Relaxed structures: LaHf2Pd9

One point defect at a time was put into LaHf2Pd9: Pd vacancy (site 3 of 4); La-on-Pd antisite (site 3 of 4); Hf-on-Pd antisite (site 3 of 4). The perfect cell has 24 atoms. Its lattice was held, and the atoms relaxed.

A neutral Pd vacancy (site 3 of 4) in LaHf2Pd9 (P4/mmm), 24-atom cell, relaxed in r2SCAN:
{"group": "I4mm", "cell": {"a": 5.739, "c": 24.275}, "sites": [["Hf", "4b", 0, 0.5, 0.1695], ["Hf", "4b", 0, 0.5, 0.3308], ["La", "4b", 0, 0.5, 0.4993], ["Pd", "2a", 0, 0, 0.0001], ["Pd", "2a", 0, 0, 0.1718], ["Pd", "2a", 0, 0, 0.498], ["Pd", "2a", 0, 0, 0.6713], ["Pd", "2a", 0, 0, 0.8296], ["Pd", "8c", 0.2463, 0.2463, 0.4067], ["Pd", "8c", 0.2474, 0.2474, 0.2519], ["Pd", "8c", 0.2499, 0.2499, 0.5914]]}

A neutral Pd vacancy (site 3 of 4) in LaHf2Pd9 (P4/mmm), 24-atom cell, relaxed in PBEsol:
{"group": "I4mm", "cell": {"a": 5.691, "c": 24.075}, "sites": [["Hf", "4b", 0, 0.5, 0.1692], ["Hf", "4b", 0, 0.5, 0.3312], ["La", "4b", 0, 0.5, 0.4993], ["Pd", "2a", 0, 0, 0.1714], ["Pd", "2a", 0, 0, 0.4983], ["Pd", "2a", 0, 0, 0.6709], ["Pd", "2a", 0, 0, 0.8299], ["Pd", "2a", 0, 0, 0.9999], ["Pd", "8c", 0.2468, 0.2468, 0.4078], ["Pd", "8c", 0.2476, 0.2476, 0.2518], ["Pd", "8c", 0.2499, 0.2499, 0.5905]]}

A neutral La-on-Pd antisite (site 3 of 4) in LaHf2Pd9 (P4/mmm), 24-atom cell, relaxed in r2SCAN:
{"group": "I4mm", "cell": {"a": 5.739, "c": 24.275}, "sites": [["Hf", "4b", 0, 0.5, 0.1677], ["Hf", "4b", 0, 0.5, 0.3353], ["La", "2a", 0, 0, 0.3223], ["La", "4b", 0, 0.5, 0.0016], ["Pd", "2a", 0, 0, 0.004], ["Pd", "2a", 0, 0, 0.1705], ["Pd", "2a", 0, 0, 0.5], ["Pd", "2a", 0, 0, 0.6645], ["Pd", "2a", 0, 0, 0.831], ["Pd", "8c", 0.236, 0.236, 0.7464], ["Pd", "8c", 0.2433, 0.2433, 0.9132], ["Pd", "8c", 0.2483, 0.2483, 0.0901]]}

A neutral La-on-Pd antisite (site 3 of 4) in LaHf2Pd9 (P4/mmm), 24-atom cell, relaxed in PBEsol:
{"group": "I4mm", "cell": {"a": 5.691, "c": 24.075}, "sites": [["Hf", "4b", 0, 0.5, 0.1674], ["Hf", "4b", 0, 0.5, 0.3337], ["La", "2a", 0, 0, 0.3264], ["La", "4b", 0, 0.5, 0.0014], ["Pd", "2a", 0, 0, 0.004], ["Pd", "2a", 0, 0, 0.1701], ["Pd", "2a", 0, 0, 0.4997], ["Pd", "2a", 0, 0, 0.6652], ["Pd", "2a", 0, 0, 0.8305], ["Pd", "8c", 0.2386, 0.2386, 0.7467], ["Pd", "8c", 0.2422, 0.2422, 0.9136], ["Pd", "8c", 0.2489, 0.2489, 0.0894]]}

A neutral Hf-on-Pd antisite (site 3 of 4) in LaHf2Pd9 (P4/mmm), 24-atom cell, relaxed in r2SCAN:
{"group": "I4mm", "cell": {"a": 5.739, "c": 24.275}, "sites": [["Hf", "2a", 0, 0, 0.3294], ["Hf", "4b", 0, 0.5, 0.1686], ["Hf", "4b", 0, 0.5, 0.3314], ["La", "4b", 0, 0.5, 0.0006], ["Pd", "2a", 0, 0, 0.0022], ["Pd", "2a", 0, 0, 0.1707], ["Pd", "2a", 0, 0, 0.4994], ["Pd", "2a", 0, 0, 0.6685], ["Pd", "2a", 0, 0, 0.8293], ["Pd", "8c", 0.2455, 0.2455, 0.7496], ["Pd", "8c", 0.246, 0.246, 0.9095], ["Pd", "8c", 0.2496, 0.2496, 0.0908]]}

A neutral Hf-on-Pd antisite (site 3 of 4) in LaHf2Pd9 (P4/mmm), 24-atom cell, relaxed in PBEsol:
{"group": "I4mm", "cell": {"a": 5.691, "c": 24.075}, "sites": [["Hf", "2a", 0, 0, 0.3297], ["Hf", "4b", 0, 0.5, 0.1681], ["Hf", "4b", 0, 0.5, 0.3317], ["La", "4b", 0, 0.5, 0.0006], ["Pd", "2a", 0, 0, 0.002], ["Pd", "2a", 0, 0, 0.1703], ["Pd", "2a", 0, 0, 0.4994], ["Pd", "2a", 0, 0, 0.6682], ["Pd", "2a", 0, 0, 0.8297], ["Pd", "8c", 0.2456, 0.2456, 0.7495], ["Pd", "8c", 0.2462, 0.2462, 0.9104], ["Pd", "8c", 0.2496, 0.2496, 0.09]]}
